Relaxed structures: C14H14N4O6

A uniaxial stress strained C14H14N4O6 along [100]. Positive strain is tensile. The atoms and the rest of the lattice relaxed, so that the only stress is the imposed one.

C14H14N4O6 (P-1), -1.5% uniaxial strain along [100], relaxed in r2SCAN+D3(BJ) (doubtful: two programs disagree under rVV10):
{"group": "P-1", "cell": {"a": 3.584, "b": 7.443, "c": 12.372, "alpha": 86.28, "beta": 88.22, "gamma": 83.28}, "sites": [["C", "2i", 0.002, 0.6336, 0.7757], ["C", "2i", 0.0679, 0.4244, 0.6417], ["C", "2i", 0.0706, 0.7064, 0.2894], ["C", "2i", 0.13, 0.4926, 0.1505], ["C", "2i", 0.1684, 0.6651, 0.1834], ["C", "2i", 0.3012, 0.8038, 0.1018], ["C", "2i", 0.4509, 0.9304, 0.5468], ["H", "2i", 0.0371, 0.7699, 0.795], ["H", "2i", 0.0968, 0.8364, 0.3208], ["H", "2i", 0.1646, 0.3973, 0.5602], ["H", "2i", 0.2008, 0.6891, 0.612], ["H", "2i", 0.2066, 0.4559, 0.0691], ["H", "2i", 0.4351, 0.9657, 0.2211], ["H", "2i", 0.4897, 0.9525, 0.9127], ["N", "2i", 0.0978, 0.5895, 0.6746], ["N", "2i", 0.4143, 0.9508, 0.1405], ["O", "2i", 0.2974, 0.7772, 0.004], ["O", "2i", 0.314, 0.7919, 0.5175], ["O", "2i", 0.4903, 0.0395, 0.358]]}

C14H14N4O6 (P-1), -1.5% uniaxial strain along [100], relaxed in rVV10 (doubtful: two programs disagree under rVV10):
{"group": "P-1", "cell": {"a": 3.62, "b": 7.47, "c": 12.422, "alpha": 87.01, "beta": 87.49, "gamma": 82.53}, "sites": [["C", "2i", 0.0016, 0.6321, 0.7784], ["C", "2i", 0.0615, 0.4226, 0.6414], ["C", "2i", 0.0759, 0.7076, 0.2898], ["C", "2i", 0.1305, 0.4937, 0.1484], ["C", "2i", 0.1704, 0.6664, 0.1825], ["C", "2i", 0.3026, 0.8045, 0.1014], ["C", "2i", 0.453, 0.9299, 0.5465], ["H", "2i", 0.0383, 0.7682, 0.7989], ["H", "2i", 0.1044, 0.8373, 0.3223], ["H", "2i", 0.1566, 0.395, 0.559], ["H", "2i", 0.1989, 0.6851, 0.6151], ["H", "2i", 0.2062, 0.4563, 0.0662], ["H", "2i", 0.4353, 0.9679, 0.2217], ["H", "2i", 0.4886, 0.9517, 0.9127], ["N", "2i", 0.0942, 0.5877, 0.6758], ["N", "2i", 0.4149, 0.9519, 0.1405], ["O", "2i", 0.3004, 0.7773, 0.0026], ["O", "2i", 0.3239, 0.7892, 0.5169], ["O", "2i", 0.4927, 0.0385, 0.3573]]}

C14H14N4O6 (P-1), -1.5% uniaxial strain along [100], relaxed in r2SCAN+rVV10:
{"group": "P-1", "cell": {"a": 3.55, "b": 7.439, "c": 12.36, "alpha": 86.23, "beta": 88.57, "gamma": 83.04}, "sites": [["C", "2i", 0.0009, 0.634, 0.7757], ["C", "2i", 0.0681, 0.4245, 0.6418], ["C", "2i", 0.0697, 0.7066, 0.2893], ["C", "2i", 0.1304, 0.4923, 0.1504], ["C", "2i", 0.1679, 0.6652, 0.1832], ["C", "2i", 0.2995, 0.804, 0.1015], ["C", "2i", 0.45, 0.9303, 0.5467], ["H", "2i", 0.0356, 0.7707, 0.795], ["H", "2i", 0.095, 0.837, 0.3206], ["H", "2i", 0.1655, 0.3973, 0.5603], ["H", "2i", 0.1985, 0.6896, 0.6119], ["H", "2i", 0.2075, 0.4554, 0.0689], ["H", "2i", 0.4342, 0.9662, 0.2211], ["H", "2i", 0.4916, 0.9517, 0.9129], ["N", "2i", 0.0969, 0.5899, 0.6746], ["N", "2i", 0.412, 0.9515, 0.1403], ["O", "2i", 0.2955, 0.7773, 0.0036], ["O", "2i", 0.3103, 0.7925, 0.517], ["O", "2i", 0.4898, 0.0402, 0.3578]]}

C14H14N4O6 (P-1), +1.5% uniaxial strain along [100], relaxed in r2SCAN+D3(BJ) (doubtful: two programs disagree under rVV10):
{"group": "P-1", "cell": {"a": 3.693, "b": 7.354, "c": 12.351, "alpha": 85.87, "beta": 88.93, "gamma": 82.54}, "sites": [["C", "2i", 0.0075, 0.6337, 0.7752], ["C", "2i", 0.0685, 0.4212, 0.6423], ["C", "2i", 0.0725, 0.7088, 0.289], ["C", "2i", 0.1272, 0.4915, 0.1511], ["C", "2i", 0.169, 0.6654, 0.1835], ["C", "2i", 0.3032, 0.8036, 0.1018], ["C", "2i", 0.4513, 0.9299, 0.5469], ["H", "2i", 0.0455, 0.771, 0.7942], ["H", "2i", 0.1016, 0.8398, 0.32], ["H", "2i", 0.1643, 0.3926, 0.5614], ["H", "2i", 0.203, 0.4535, 0.0702], ["H", "2i", 0.2064, 0.6865, 0.6126], ["H", "2i", 0.435, 0.9663, 0.2211], ["H", "2i", 0.4903, 0.9518, 0.9129], ["N", "2i", 0.1026, 0.5874, 0.6748], ["N", "2i", 0.4144, 0.9514, 0.1403], ["O", "2i", 0.3013, 0.7762, 0.004], ["O", "2i", 0.3184, 0.7907, 0.5176], ["O", "2i", 0.4926, 0.0395, 0.3576]]}

C14H14N4O6 (P-1), +1.5% uniaxial strain along [100], relaxed in rVV10 (doubtful: two programs disagree under rVV10):
{"group": "P-1", "cell": {"a": 3.73, "b": 7.39, "c": 12.373, "alpha": 86.23, "beta": 88.72, "gamma": 81.78}, "sites": [["C", "2i", 0.0041, 0.6325, 0.7771], ["C", "2i", 0.0666, 0.4189, 0.6422], ["C", "2i", 0.0745, 0.7101, 0.2891], ["C", "2i", 0.1313, 0.4923, 0.1497], ["C", "2i", 0.1717, 0.6664, 0.1829], ["C", "2i", 0.3052, 0.8041, 0.1015], ["C", "2i", 0.4538, 0.9289, 0.5466], ["H", "2i", 0.0419, 0.7696, 0.797], ["H", "2i", 0.1034, 0.841, 0.3208], ["H", "2i", 0.1642, 0.3896, 0.5609], ["H", "2i", 0.2062, 0.6821, 0.6154], ["H", "2i", 0.2087, 0.4534, 0.0683], ["H", "2i", 0.4348, 0.9678, 0.222], ["H", "2i", 0.4899, 0.9512, 0.9128], ["N", "2i", 0.1004, 0.5854, 0.6758], ["N", "2i", 0.4147, 0.9521, 0.1405], ["O", "2i", 0.3053, 0.7763, 0.0025], ["O", "2i", 0.3292, 0.7878, 0.5165], ["O", "2i", 0.4945, 0.0403, 0.3565]]}

C14H14N4O6 (P-1), +1.5% uniaxial strain along [100], relaxed in r2SCAN+rVV10:
{"group": "P-1", "cell": {"a": 3.657, "b": 7.346, "c": 12.346, "alpha": 85.9, "beta": 89.13, "gamma": 82.29}, "sites": [["C", "2i", 0.0066, 0.6345, 0.7753], ["C", "2i", 0.0678, 0.4215, 0.6423], ["C", "2i", 0.0721, 0.7089, 0.2888], ["C", "2i", 0.127, 0.4911, 0.1509], ["C", "2i", 0.1682, 0.6653, 0.1833], ["C", "2i", 0.3012, 0.8038, 0.1015], ["C", "2i", 0.4502, 0.9299, 0.5468], ["H", "2i", 0.0446, 0.7722, 0.7943], ["H", "2i", 0.1005, 0.8403, 0.3198], ["H", "2i", 0.1635, 0.3928, 0.5612], ["H", "2i", 0.2027, 0.4528, 0.0698], ["H", "2i", 0.2031, 0.6874, 0.6124], ["H", "2i", 0.4351, 0.9665, 0.221], ["H", "2i", 0.4913, 0.9513, 0.9131], ["N", "2i", 0.1008, 0.5882, 0.6748], ["N", "2i", 0.413, 0.9518, 0.1401], ["O", "2i", 0.298, 0.7765, 0.0036], ["O", "2i", 0.3137, 0.7916, 0.5171], ["O", "2i", 0.4917, 0.0405, 0.3575]]}

C14H14N4O6 (P-1), +3% uniaxial strain along [100], relaxed in r2SCAN+D3(BJ) (doubtful: two programs disagree under rVV10):
{"group": "P-1", "cell": {"a": 3.747, "b": 7.303, "c": 12.35, "alpha": 85.69, "beta": 89.14, "gamma": 82.1}, "sites": [["C", "2i", 0.0109, 0.6339, 0.775], ["C", "2i", 0.0672, 0.4197, 0.6425], ["C", "2i", 0.0749, 0.7097, 0.2889], ["C", "2i", 0.125, 0.4909, 0.1514], ["C", "2i", 0.1695, 0.6654, 0.1836], ["C", "2i", 0.3041, 0.8034, 0.1019], ["C", "2i", 0.4512, 0.9297, 0.547], ["H", "2i", 0.0513, 0.7715, 0.7939], ["H", "2i", 0.1064, 0.8411, 0.3198], ["H", "2i", 0.1617, 0.3904, 0.5617], ["H", "2i", 0.1996, 0.4521, 0.0706], ["H", "2i", 0.2089, 0.6852, 0.6128], ["H", "2i", 0.4363, 0.9661, 0.2211], ["H", "2i", 0.4894, 0.9518, 0.913], ["N", "2i", 0.1043, 0.5865, 0.6749], ["N", "2i", 0.4157, 0.9514, 0.1403], ["O", "2i", 0.302, 0.7759, 0.0041], ["O", "2i", 0.321, 0.7899, 0.5177], ["O", "2i", 0.4948, 0.0394, 0.3574]]}

C14H14N4O6 (P-1), +3% uniaxial strain along [100], relaxed in rVV10 (doubtful: two programs disagree under rVV10):
{"group": "P-1", "cell": {"a": 3.785, "b": 7.339, "c": 12.367, "alpha": 86.03, "beta": 88.91, "gamma": 81.27}, "sites": [["C", "2i", 0.0079, 0.6325, 0.7771], ["C", "2i", 0.0653, 0.4177, 0.6423], ["C", "2i", 0.0772, 0.7107, 0.2891], ["C", "2i", 0.1288, 0.4918, 0.1499], ["C", "2i", 0.1722, 0.6663, 0.183], ["C", "2i", 0.3063, 0.8038, 0.1015], ["C", "2i", 0.4538, 0.9287, 0.5467], ["H", "2i", 0.048, 0.7699, 0.7969], ["H", "2i", 0.1086, 0.8419, 0.3208], ["H", "2i", 0.1616, 0.3877, 0.5612], ["H", "2i", 0.2048, 0.4524, 0.0685], ["H", "2i", 0.2091, 0.6809, 0.6156], ["H", "2i", 0.436, 0.9674, 0.222], ["H", "2i", 0.489, 0.9513, 0.9129], ["N", "2i", 0.1025, 0.5845, 0.676], ["N", "2i", 0.416, 0.9519, 0.1405], ["O", "2i", 0.3061, 0.7761, 0.0025], ["O", "2i", 0.3318, 0.7869, 0.5166], ["O", "2i", 0.4965, 0.0403, 0.3563]]}

C14H14N4O6 (P-1), +3% uniaxial strain along [100], relaxed in r2SCAN+rVV10:
{"group": "P-1", "cell": {"a": 3.712, "b": 7.295, "c": 12.345, "alpha": 85.72, "beta": 89.35, "gamma": 81.86}, "sites": [["C", "2i", 0.0099, 0.6347, 0.7751], ["C", "2i", 0.0665, 0.42, 0.6425], ["C", "2i", 0.0745, 0.7098, 0.2887], ["C", "2i", 0.1249, 0.4904, 0.1511], ["C", "2i", 0.1687, 0.6653, 0.1834], ["C", "2i", 0.3022, 0.8037, 0.1016], ["C", "2i", 0.4502, 0.9297, 0.5468], ["H", "2i", 0.05, 0.7728, 0.794], ["H", "2i", 0.1052, 0.8417, 0.3196], ["H", "2i", 0.1611, 0.3905, 0.5616], ["H", "2i", 0.1993, 0.4515, 0.0702], ["H", "2i", 0.2056, 0.6862, 0.6126], ["H", "2i", 0.4364, 0.9664, 0.221], ["H", "2i", 0.4903, 0.9511, 0.9132], ["N", "2i", 0.1026, 0.5873, 0.6749], ["N", "2i", 0.4144, 0.9519, 0.14], ["O", "2i", 0.2989, 0.7762, 0.0037], ["O", "2i", 0.3162, 0.7908, 0.5171], ["O", "2i", 0.4937, 0.0404, 0.3574]]}

C14H14N4O6 (P-1), +3% uniaxial strain along [100], other dimensions held, relaxed in r2SCAN+D3(BJ) (doubtful: two programs disagree under rVV10):
{"group": "P-1", "cell": {"a": 3.748, "b": 7.407, "c": 12.353, "alpha": 86.01, "beta": 88.7, "gamma": 82.75}, "sites": [["C", "2i", 0.0062, 0.6322, 0.775], ["C", "2i", 0.0692, 0.7085, 0.2895], ["C", "2i", 0.0717, 0.4207, 0.6421], ["C", "2i", 0.1286, 0.4923, 0.1517], ["C", "2i", 0.1683, 0.6654, 0.1841], ["C", "2i", 0.3036, 0.8026, 0.1025], ["C", "2i", 0.4528, 0.9303, 0.5472], ["H", "2i", 0.0423, 0.7687, 0.7942], ["H", "2i", 0.0967, 0.8388, 0.3206], ["H", "2i", 0.1686, 0.392, 0.5613], ["H", "2i", 0.2059, 0.4543, 0.0708], ["H", "2i", 0.2079, 0.6852, 0.6131], ["H", "2i", 0.4327, 0.9648, 0.2221], ["H", "2i", 0.4916, 0.9548, 0.9118], ["N", "2i", 0.1036, 0.5862, 0.6747], ["N", "2i", 0.4137, 0.9494, 0.1413], ["O", "2i", 0.3039, 0.7754, 0.0046], ["O", "2i", 0.3213, 0.7915, 0.5187], ["O", "2i", 0.4899, 0.0384, 0.3576]]}

C14H14N4O6 (P-1), +3% uniaxial strain along [100], other dimensions held, relaxed in rVV10 (doubtful: two programs disagree under rVV10):
{"group": "P-1", "cell": {"a": 3.786, "b": 7.444, "c": 12.391, "alpha": 86.32, "beta": 88.44, "gamma": 82.11}, "sites": [["C", "2i", 0.0039, 0.6304, 0.777], ["C", "2i", 0.0697, 0.4182, 0.6422], ["C", "2i", 0.0722, 0.7099, 0.2895], ["C", "2i", 0.1322, 0.4936, 0.1502], ["C", "2i", 0.1716, 0.6667, 0.1834], ["C", "2i", 0.3067, 0.8034, 0.1022], ["C", "2i", 0.4556, 0.9293, 0.547], ["H", "2i", 0.0404, 0.7667, 0.797], ["H", "2i", 0.1002, 0.8399, 0.3213], ["H", "2i", 0.1685, 0.389, 0.5611], ["H", "2i", 0.2093, 0.6804, 0.616], ["H", "2i", 0.2107, 0.455, 0.069], ["H", "2i", 0.4329, 0.9669, 0.2227], ["H", "2i", 0.4909, 0.9535, 0.912], ["N", "2i", 0.1025, 0.5837, 0.6759], ["N", "2i", 0.4145, 0.9506, 0.1413], ["O", "2i", 0.3093, 0.7757, 0.0033], ["O", "2i", 0.3338, 0.788, 0.5178], ["O", "2i", 0.4922, 0.0386, 0.3566]]}

C14H14N4O6 (P-1), +3% uniaxial strain along [100], other dimensions held, relaxed in r2SCAN+rVV10:
{"group": "P-1", "cell": {"a": 3.712, "b": 7.398, "c": 12.359, "alpha": 86.06, "beta": 88.88, "gamma": 82.63}, "sites": [["C", "2i", 0.0053, 0.633, 0.7751], ["C", "2i", 0.0693, 0.7086, 0.2893], ["C", "2i", 0.0707, 0.421, 0.6422], ["C", "2i", 0.1286, 0.4918, 0.1514], ["C", "2i", 0.1679, 0.6653, 0.1839], ["C", "2i", 0.3019, 0.8029, 0.1022], ["C", "2i", 0.4516, 0.9305, 0.5471], ["H", "2i", 0.0413, 0.77, 0.7943], ["H", "2i", 0.0962, 0.8393, 0.3204], ["H", "2i", 0.1675, 0.3923, 0.5613], ["H", "2i", 0.2049, 0.6863, 0.6129], ["H", "2i", 0.2056, 0.4536, 0.0705], ["H", "2i", 0.4334, 0.9652, 0.2218], ["H", "2i", 0.4921, 0.954, 0.9122], ["N", "2i", 0.1019, 0.587, 0.6747], ["N", "2i", 0.4129, 0.95, 0.141], ["O", "2i", 0.3007, 0.7757, 0.0044], ["O", "2i", 0.317, 0.7921, 0.5183], ["O", "2i", 0.4898, 0.0387, 0.3576]]}
